Relaxed structures: Hg5STe4

In Hg5STe4, a fraction x of the Hg atoms was replaced by Cd. Every composition used one cell of 10 atoms with 5 of these sites, and the atoms and the lattice relaxed.

Hg5STe4 (Imm2), relaxed in LDA (CP2K):
{"group": "Imm2", "cell": {"a": 4.497, "b": 22.488, "c": 6.304}, "sites": [["Hg", "2b", 0, 0.5, 0.9614], ["Hg", "4d", 0, 0.0892, 0.0071], ["Hg", "4d", 0, 0.2976, 0.013], ["S", "2a", 0, 0, 0.253], ["Te", "4d", 0, 0.1944, 0.2518], ["Te", "4d", 0, 0.404, 0.246]]}

CdHg4STe4 (Cm), relaxed in LDA (CP2K):
{"group": "Cm", "cell": {"a": 23.337, "b": 4.494, "c": 6.298, "beta": 105.64}, "sites": [["Cd", "2a", 0.2016, 0.5, 0.7145], ["Hg", "2a", 0, 0.5, 0.461], ["Hg", "2a", 0.0898, 0, 0.0981], ["Hg", "2a", 0.2977, 0, 0.3098], ["Hg", "2a", 0.4107, 0.5, 0.9177], ["S", "2a", 0.0001, 0, 0.2526], ["Te", "2a", 0.0959, 0.5, 0.8426], ["Te", "2a", 0.1948, 0, 0.4484], ["Te", "2a", 0.3053, 0.5, 0.0558], ["Te", "2a", 0.404, 0, 0.6496]]}

Cd3Hg2STe4 (Cm), relaxed in LDA (CP2K):
{"group": "Cm", "cell": {"a": 23.316, "b": 4.485, "c": 6.286, "beta": 105.63}, "sites": [["Cd", "2a", 0.0893, 0, 0.0804], ["Cd", "2a", 0.2987, 0, 0.287], ["Cd", "2a", 0.4104, 0.5, 0.9009], ["Hg", "2a", 0.2018, 0.5, 0.6905], ["Hg", "2a", 0.5, 0, 0.5375], ["S", "2a", 0.4999, 0.5, 0.7485], ["Te", "2a", 0.0959, 0.5, 0.349], ["Te", "2a", 0.1948, 0, 0.9463], ["Te", "2a", 0.3052, 0.5, 0.5537], ["Te", "2a", 0.404, 0, 0.1562]]}

Cd4HgSTe4 (Imm2), relaxed in LDA (CP2K):
{"group": "Imm2", "cell": {"a": 4.482, "b": 22.436, "c": 6.279}, "sites": [["Cd", "4d", 0, 0.0896, 0.0096], ["Cd", "4d", 0, 0.2988, 0.0106], ["Hg", "2b", 0, 0.5, 0.9628], ["S", "2a", 0, 0, 0.2514], ["Te", "4d", 0, 0.1951, 0.2501], ["Te", "4d", 0, 0.404, 0.2476]]}

Cd5STe4 (Imm2), relaxed in LDA (CP2K):
{"group": "Imm2", "cell": {"a": 4.475, "b": 22.399, "c": 6.283}, "sites": [["Cd", "2b", 0, 0.5, 0.0401], ["Cd", "4d", 0, 0.0897, 0.9906], ["Cd", "4d", 0, 0.299, 0.9883], ["S", "2a", 0, 0, 0.747], ["Te", "4d", 0, 0.1951, 0.7495], ["Te", "4d", 0, 0.4046, 0.753]]}
